Monoclinic Fe2Pt2MnNi2 from first principles

Fe2Pt2MnNi2 was modelled from Fe2Pt2PdNi2 (C2/m) by replacing Pd by Mn.

PBEsol: plane-wave DFT (VASP), gave the structure
PET-OMat-S: machine-learned potential, relaxed for itself

Computing times, on virtual CPUs of a shared Intel Xeon server
Method | k-points | One run
PBEsol (VASP) | 10×10×6 | not given
PET-OMat-S | n/a | under 1 s on 1 CPU
PBEsol+DMFT (w2dynamics) | 10×10×6 | 8.9 min on 16 CPUs
One run is the wall time to compute the 7-atom cell from scratch, at fixed geometry with those k-points, plus any analysis of its bands, orbitals and charges, which differs between methods. DMFT's k-points and times are for primitive cells, which can have fewer atoms, and one run covers its bands and all the iterations of its loop.

The formation energy's elemental references include antiferromagnetic fcc Mn. Bulk Fe2Pt2MnNi2 was computed with parallel spins. At its relaxed geometry under PBEsol, one antiparallel start ends within 15 meV per magnetic atom, so the true order is left open.

The crystal is monoclinic (C2/m). Its primitive cell in JSON:
{"lattice_angstrom": [[-0.595, -1.8117, -4.1076], [-0.595, 1.8117, -4.1076], [5.8356, 0.0, -0.0457]], "species": ["Fe", "Fe", "Ni", "Ni", "Mn", "Pt", "Pt"], "fractional": [[0.1468, 0.1468, 0.4281], [0.8532, 0.8532, 0.5719], [0.2871, 0.2871, 0.8541], [0.7129, 0.7129, 0.1459], [0.0, 0.0, 0.0], [0.4255, 0.4255, 0.2815], [0.5745, 0.5745, 0.7185]]}

At 0 K, PET-OMat-S finds no imaginary vibration in a supercell of 56 atoms.

Property | Method and value
Formation energy (eV/atom) | PBEsol gives −0.119, PET-OMat-S gives −0.176
Spin moment per atom (μB) | PBEsol gives 1.51
Volume per atom (Å³) | PBEsol gives 12.42, PET-OMat-S gives 11.95
Bulk modulus (GPa) | PET-OMat-S gives 402

It has no band gap in PBEsol, and the states at the Fermi level are mainly Fe d and Ni d. Dynamical mean-field theory (PBEsol+DMFT in w2dynamics; U = 6.6 eV and J = 0.82 eV on Fe d; U = 6 eV and J = 0.76 eV on Mn d; U = 8.5 eV and J = 0.93 eV on Ni d) describes the paramagnet at 600 K. Such results depend on U and J. The paramagnet is a bad metal, in which d electrons of Fe and Mn scatter too strongly to form quasiparticles, so it has no mass enhancement. It has unscreened d moments of up to 3.5 μB.